Relaxed structures: Ta2O5

One point defect at a time was put into Ta2O5: O vacancy (site 1 of 3); O vacancy (site 3 of 3). The perfect cell has 28 atoms. Its lattice was held, and the atoms relaxed.

Ta2O5 (Pbam), relaxed in PBEsol (Quantum ESPRESSO):
{"group": "Pbam", "cell": {"a": 5.664, "b": 11.983, "c": 3.559}, "sites": [["O", "2b", 0, 0, 0.5], ["O", "4g", 0.2283, 0.3863, 0], ["O", "4h", 0.0986, 0.2332, 0.5], ["Ta", "4h", 0.1578, 0.8585, 0.5]]}

A neutral O vacancy (site 1 of 3) in Ta2O5 (Pbam), 28-atom cell, relaxed in r2SCAN (VASP):
27
Lattice="-5.639 0 -3.5691 5.639 0 -3.5691 0 -12.0296 0" pbc="T T T"
O 2.194 -3.19 -5.563
O 0.116 -12.003 -5.519
O -0.661 -2.758 -5.483
Ta -0.839 -10.339 -5.353
Ta 1.974 -7.73 -5.38
Ta 0.824 -1.731 -5.389
O 0.603 -9.239 -5.297
O -2.204 -8.813 -5.257
Ta -1.994 -4.286 -5.314
O -2.834 -6.007 -5.228
O -1.425 -10.78 -3.569
O 4.122 -10.575 -3.569
O -4.396 -7.454 -3.569
O 1.428 -7.386 -3.569
O -1.216 -4.561 -3.569
O 4.135 -4.639 -3.569
O 1.489 -1.478 -3.569
O -2.204 -8.813 -1.881
O -2.834 -6.007 -1.911
Ta -0.839 -10.339 -1.786
O 0.603 -9.239 -1.841
Ta 1.974 -7.73 -1.758
Ta -1.994 -4.286 -1.824
O -0.661 -2.758 -1.655
Ta 0.824 -1.731 -1.749
O 0.116 -12.003 -1.619
O 2.194 -3.19 -1.575

A neutral O vacancy (site 1 of 3) in Ta2O5 (Pbam), 28-atom cell, relaxed in PBEsol (Quantum ESPRESSO):
27
Lattice="-5.6641 0 -3.5587 5.6641 0 -3.5587 0 -11.9829 0" pbc="T T T"
O 2.209 -3.147 -5.574
O 0.138 -11.951 -5.52
O -0.663 -2.76 -5.476
Ta 1.986 -7.706 -5.366
Ta 0.822 -1.729 -5.367
Ta -0.84 -10.298 -5.338
O 0.595 -9.183 -5.28
Ta -2.013 -4.261 -5.292
O -2.22 -8.802 -5.237
O -2.851 -5.982 -5.204
O -1.415 -10.761 -3.559
O 4.144 -10.55 -3.559
O -4.413 -7.421 -3.559
O 1.447 -7.353 -3.559
O 4.123 -4.618 -3.559
O -1.22 -4.55 -3.559
O 1.5 -1.478 -3.559
O -2.22 -8.802 -1.88
O -2.851 -5.982 -1.914
Ta -0.84 -10.298 -1.78
O 0.595 -9.183 -1.837
Ta 1.986 -7.706 -1.751
Ta -2.013 -4.261 -1.825
Ta 0.822 -1.729 -1.751
O 0.138 -11.951 -1.597
O -0.663 -2.76 -1.641
O 2.209 -3.147 -1.543

A neutral O vacancy (site 3 of 3) in Ta2O5 (Pbam), 28-atom cell, relaxed in r2SCAN (VASP):
{"group": "C2/m", "cell": {"a": 11.278, "b": 7.138, "c": 12.03, "beta": 90.0}, "sites": [["O", "2b", 0, 0.5, 0], ["O", "4i", 0.0727, 0.5, 0.222], ["O", "4i", 0.0844, 0, 0.2062], ["O", "4i", 0.1758, 0.5, 0.7256], ["O", "4i", 0.1785, 0, 0.7318], ["O", "4i", 0.249, 0, 0.5], ["O", "8j", 0.1155, 0.2456, 0.887], ["O", "8j", 0.1266, 0.2485, 0.3729], ["Ta", "4i", 0.0535, 0, 0.8705], ["Ta", "4i", 0.0649, 0.5, 0.8556], ["Ta", "4i", 0.1856, 0, 0.3529], ["Ta", "4i", 0.188, 0.5, 0.3512]]}

A neutral O vacancy (site 3 of 3) in Ta2O5 (Pbam), 28-atom cell, relaxed in PBEsol (Quantum ESPRESSO):
{"group": "C2/m", "cell": {"a": 11.328, "b": 7.117, "c": 11.983, "beta": 90.0}, "sites": [["O", "2b", 0, 0.5, 0], ["O", "4i", 0.0694, 0.5, 0.2245], ["O", "4i", 0.0824, 0, 0.2082], ["O", "4i", 0.1782, 0.5, 0.7265], ["O", "4i", 0.1826, 0, 0.7368], ["O", "4i", 0.2469, 0, 0.5012], ["O", "8j", 0.1161, 0.2458, 0.8883], ["O", "8j", 0.1257, 0.249, 0.3744], ["Ta", "4i", 0.0552, 0, 0.869], ["Ta", "4i", 0.0662, 0.5, 0.8557], ["Ta", "4i", 0.1841, 0, 0.3531], ["Ta", "4i", 0.1869, 0.5, 0.3509]]}
